Crystal record: Y2SnSe (R-3m)

This crystal was derived from La2SnSe (R-3m) by replacing La by Y.

Our DFT code relaxed the cell in PBEsol, with our DFT code's soft PAW datasets, plane waves to 420 eV, Gaussian smearing of 0.1 eV. A copy was also relaxed with the machine-learned potential PET-OMat-S.

Computing times, on virtual CPUs of a shared AMD EPYC server
Method | k-points | One run
PBEsol (our DFT code) | 10×10×10 | 36 s on 1 CPU
SCAN+rVV10 (VASP) | 10×10×10 | not given
r2SCAN (our DFT code) | 10×10×10 | 34 s on 1 CPU
HSE06 (our DFT code) | 8×8×8 | 49 s on 6 CPUs
PET-OMat-S | n/a | under 1 s on 1 CPU
One run is the wall time to compute the 4-atom cell from scratch, at fixed geometry with those k-points, plus any analysis of its bands, orbitals and charges, which differs between methods.

The plasma energy is the unscreened one, from the bands' slopes on the Fermi surface, which was sampled on a fine grid of its own, and not on the k-mesh. It is not the plasmon's energy, which is shifted by transitions between bands. Among metals that have been measured, Drude fits to optical data mostly come within 10% of such values for simple and noble metals. They are up to about 40% lower for transition metals and their compounds, and lower still for strongly correlated ones. The mean over directions is a root mean square. The resistivity is only the part that phonons cause in a perfect, ordered crystal, by the Boltzmann equation with harmonic phonons and no thermal expansion. In tests, half of 74 compounds measured 1.1 to 2 times r2SCAN's value, or 1.2 to 2.1 times PBEsol's, in part from their defects. A quarter measured more, carbides often several times as much, and a few about a third less than was computed. The mean over directions is the inverse of the mean conductivity, and is near a polycrystal's value.

Method | Formation energy (eV/atom) | Volume per atom (Å³) | Resistivity from phonons at 300 K (mean over directions), in μΩ cm | Drude plasma energy (mean over directions), in eV
PBEsol | −1.311 | 26.00 | 51.8 | 2.73
PET-OMat-S | −1.262 | 27.32 | n/a | n/a

It has no band gap in PBEsol, and the states at the Fermi level are mainly Y d and Sn p. It has none in HSE06 either.

At 0 K, PBEsol finds no imaginary vibration in a supercell of 256 atoms.

The crystal is trigonal (R-3m). Its primitive cell in extended XYZ format, in Å:
4
Lattice="-2.076 3.5958 0 2.076 3.5958 0 -2.076 -1.1986 -6.967" pbc="T T T"
Se -2.076 1.199 -3.484
Sn 0 0 0
Y 0 2.397 -1.815
Y -2.076 3.596 -5.152